Relaxed structures: Ba2CuO2Cl

One point defect at a time was put into Ba2CuO2Cl: Cl vacancy; Cu vacancy; O interstitial. The perfect cell has 24 atoms. Its lattice was held, and the atoms relaxed.

Ba2CuO2Cl (R-3m), relaxed in PBEsol (Quantum ESPRESSO):
{"group": "R-3m", "cell": {"a": 4.258, "c": 28.073}, "sites": [["Ba", "6c", 0, 0, 0.2551], ["Cl", "3a", 0, 0, 0], ["Cu", "3b", 0, 0, 0.5], ["O", "6c", 0, 0, 0.4363]]}

A neutral Cl vacancy in Ba2CuO2Cl (R-3m), 24-atom cell, spin-polarized, relaxed in PBEsol (Quantum ESPRESSO):
{"group": "R-3m", "cell": {"a": 8.516, "c": 28.073}, "sites": [["Ba", "6c", 0, 0, 0.2552], ["Ba", "18h", 0.0005, 0.5002, 0.255], ["Cl", "9e", 0, 0.5, 0], ["Cu", "3b", 0, 0, 0.5], ["Cu", "9d", 0, 0.5, 0.5], ["O", "6c", 0, 0, 0.4363], ["O", "18h", 0.0006, 0.5003, 0.5638]]}

A neutral Cu vacancy in Ba2CuO2Cl (R-3m), 24-atom cell, spin-polarized, relaxed in PBEsol (Quantum ESPRESSO):
{"group": "R-3m", "cell": {"a": 8.516, "c": 28.073}, "sites": [["Ba", "6c", 0, 0, 0.2582], ["Ba", "18h", 0.0097, 0.5049, 0.2555], ["Cl", "3a", 0, 0, 0], ["Cl", "9e", 0, 0.5, 0], ["Cu", "9d", 0, 0.5, 0.5], ["O", "6c", 0, 0, 0.4257], ["O", "18h", 0.0062, 0.5031, 0.4372]]}

A neutral O interstitial in Ba2CuO2Cl (R-3m), 24-atom cell, relaxed in PBEsol (Quantum ESPRESSO):
{"group": "C2/m", "cell": {"a": 14.75, "b": 8.516, "c": 10.571, "beta": 117.72}, "sites": [["Ba", "4i", 0.0033, 0.5, 0.7542], ["Ba", "4i", 0.0076, 0, 0.7737], ["Ba", "8j", 0.2438, 0.2503, 0.2341], ["Cl", "4g", 0, 0.2539, 0], ["Cl", "4i", 0.2477, 0.5, 0.9977], ["Cu", "4h", 0, 0.2772, 0.5], ["Cu", "4i", 0.2457, 0, 0.4966], ["O", "2d", 0, 0.5, 0.5], ["O", "4i", 0.1832, 0, 0.3054], ["O", "4i", 0.1891, 0.5, 0.3126], ["O", "8j", 0.0642, 0.2398, 0.6898]]}
